Relaxed structures: Mg2GeSe4

Films of Mg2GeSe4 with (101) faces were cut to different thicknesses. Each has the bulk's composition, and bare surfaces. Indices refer to the conventional cell of the ordered crystal (I-42m). The in-plane lattice was held at the bulk's, and all atoms relaxed.

Mg2GeSe4 (I-42m), relaxed in HSE06 (VASP):
{"group": "I-42m", "cell": {"a": 6.159, "c": 10.243}, "sites": [["Ge", "2a", 0, 0, 0], ["Mg", "4d", 0, 0.5, 0.25], ["Se", "8i", 0.2342, 0.2342, 0.885]]}

Mg2GeSe4 (I-42m), relaxed in PBEsol (VASP):
{"group": "I-42m", "cell": {"a": 6.148, "c": 10.019}, "sites": [["Ge", "2a", 0, 0, 0], ["Mg", "4d", 0, 0.5, 0.25], ["Se", "8i", 0.2399, 0.2399, 0.8884]]}

The (101) surface of Mg2GeSe4 (I-42m), 5.2 Å film, relaxed in HSE06 (VASP):
7
Lattice="6.7224 0.0402 0 -2.8546 5.4582 0 0 0 16.6844" pbc="T T F"
Se -0.002 5.278 6.571
Se 3.204 3.875 7.656
Mg 4.093 1.582 8.153
Ge 0.946 4.031 8.342
Mg 1.162 0.049 8.531
Se -0.214 2.088 9.028
Se 3.318 0.063 10.113

The (101) surface of Mg2GeSe4 (I-42m), 5.2 Å film, relaxed in PBEsol (VASP):
7
Lattice="6.6331 -0.0002 0 -2.8494 5.4483 0 0 0 16.6844" pbc="T T F"
Se -0.082 5.224 6.564
Se 3.156 3.858 7.566
Mg 4.035 1.551 8.1
Ge 0.915 3.995 8.342
Mg 1.142 0.038 8.584
Se -0.251 2.076 9.118
Se 3.324 0.066 10.12

The (101) surface of Mg2GeSe4 (I-42m), 5.2 Å film, relaxed in r2SCAN (VASP):
7
Lattice="6.7028 0.0325 0 -2.8525 5.4541 0 0 0 16.6844" pbc="T T F"
Se -0.016 5.272 6.563
Se 3.197 3.867 7.655
Mg 4.083 1.573 8.147
Ge 0.937 4.029 8.342
Mg 1.159 0.044 8.537
Se -0.219 2.08 9.03
Se 3.312 0.066 10.121

The (101) surface of Mg2GeSe4 (I-42m), 10.5 Å film, relaxed in HSE06 (VASP):
14
Lattice="6.7224 0.0402 0 -2.8546 5.4582 0 0 0 21.9247" pbc="T T F"
Se 0.307 5.128 6.33
Se 3.567 3.747 7.782
Mg 1.339 0.245 7.953
Ge 1.292 4.225 8.182
Se 0.347 2.24 9.124
Mg 4.548 2.465 9.78
Se 3.444 0.139 10.027
Se 3.689 3.743 11.897
Mg 1.149 4.163 12.145
Se -0.138 1.987 12.8
Ge 4.416 2.383 13.742
Mg 0.935 0.034 13.971
Se 3.511 0.242 14.143
Se 4.236 3.708 15.595

The (101) surface of Mg2GeSe4 (I-42m), 10.5 Å film, relaxed in PBEsol (VASP):
14
Lattice="6.6331 -0.0002 0 -2.8494 5.4483 0 0 0 21.9247" pbc="T T F"
Se 0.385 5.129 6.329
Se 3.661 3.759 7.798
Mg 1.489 0.319 8.04
Ge 1.384 4.263 8.198
Se 0.483 2.302 9.266
Mg 4.592 2.505 9.858
Se 3.442 0.204 10.022
Se 3.521 3.715 11.902
Mg 0.976 4.083 12.067
Se -0.297 1.894 12.659
Ge 4.212 2.272 13.727
Mg -2.092 5.385 13.885
Se 3.327 0.115 14.126
Se 4.07 3.587 15.596

The (101) surface of Mg2GeSe4 (I-42m), 10.5 Å film, relaxed in r2SCAN (VASP):
14
Lattice="6.7028 0.0325 0 -2.8525 5.4541 0 0 0 21.9247" pbc="T T F"
Se 0.313 5.138 6.324
Se 3.557 3.731 7.779
Mg 1.345 0.236 7.962
Ge 1.28 4.221 8.179
Se 0.325 2.225 9.107
Mg 4.524 2.452 9.779
Se 3.416 0.135 10.039
Se 3.684 3.749 11.886
Mg 1.149 4.16 12.146
Se -0.119 1.992 12.818
Ge 4.399 2.379 13.746
Mg 0.932 0.02 13.963
Se 3.503 0.23 14.146
Se 4.198 3.697 15.601

The (101) surface of Mg2GeSe4 (I-42m), 15.7 Å film, relaxed in HSE06 (VASP):
21
Lattice="6.7224 0.0402 0 -2.8546 5.4582 0 0 0 27.1651" pbc="T T F"
Se 0.167 4.991 6.319
Se 3.409 3.608 7.658
Mg 1.136 0.122 7.842
Ge 1.156 4.085 8.175
Se 0.235 2.088 9.108
Mg 4.422 2.341 9.635
Se 0.551 5.476 10.025
Se 3.875 3.786 11.722
Mg 1.369 4.304 12.2
Se 0.253 2.121 13.021
Ge 4.736 2.626 13.583
Se 3.84 0.521 14.145
Mg 1.41 0.85 14.965
Se 4.274 3.995 15.443
Se 0.914 2.19 17.14
Mg 5.149 2.721 17.53
Se 3.877 0.517 18.057
Ge 1.712 0.9 18.99
Mg 2.124 4.114 19.323
Se -2.036 4.236 19.507
Se 1.531 2.229 20.846

The (101) surface of Mg2GeSe4 (I-42m), 15.7 Å film, relaxed in PBEsol (VASP):
21
Lattice="6.6331 -0.0002 0 -2.8494 5.4483 0 0 0 27.1651" pbc="T T F"
Se 0.23 4.949 6.347
Se 3.563 3.694 7.646
Mg 1.394 0.222 8.071
Ge 1.3 4.125 8.199
Se 0.444 2.186 9.338
Mg 4.514 2.436 9.661
Se 3.474 0.119 10.02
Se 3.893 3.87 11.726
Mg 1.349 4.246 12.145
Se 0.264 2.095 13.062
Ge 4.648 2.603 13.583
Se 3.782 0.465 14.103
Mg 1.396 0.802 15.021
Se 4.038 3.946 15.439
Se 0.724 2.15 17.145
Mg 4.861 2.618 17.504
Se 3.605 0.37 17.827
Ge 1.524 0.772 18.966
Mg 1.826 3.918 19.094
Se 4.37 4.117 19.52
Se 1.457 2.122 20.819

The (101) surface of Mg2GeSe4 (I-42m), 15.7 Å film, relaxed in r2SCAN (VASP):
21
Lattice="6.7028 0.0325 0 -2.8525 5.4541 0 0 0 27.1651" pbc="T T F"
Se 0.186 5.003 6.316
Se 3.417 3.601 7.663
Mg 1.162 0.12 7.862
Ge 1.16 4.086 8.175
Se 0.23 2.081 9.104
Mg 4.412 2.337 9.645
Se 3.39 0.021 10.036
Se 3.864 3.793 11.718
Mg 1.362 4.3 12.2
Se 0.258 2.114 13.016
Ge 4.718 2.62 13.583
Se 3.827 0.507 14.149
Mg 1.402 0.848 14.965
Se 4.241 3.99 15.447
Se 0.907 2.196 17.129
Mg 5.125 2.709 17.52
Se 3.869 0.511 18.061
Ge 1.692 0.892 18.99
Mg 2.096 4.081 19.303
Se -2.05 4.215 19.502
Se 1.495 2.214 20.849
